Relaxed structures: Li2BaSi

Superlattices of Li2BaSi and Li2NaSi were built with (100) interfaces. Each has n planes of Ba and then n of Na, and n was varied. Each stands free: its atoms and lattice relaxed, so the two kinds of layer share one in-plane lattice. The two pure crystals are given unstrained, in the same structure.

Li2BaSi (Pmmn), relaxed in PBE (VASP):
{"group": "Pmmn", "origin": 2, "cell": {"a": 4.655, "b": 6.688, "c": 6.371}, "sites": [["Ba", "2a", 0.25, 0.25, 0.0946], ["Li", "4e", 0.25, 0.0483, 0.5892], ["Si", "2b", 0.25, 0.75, 0.3081]]}
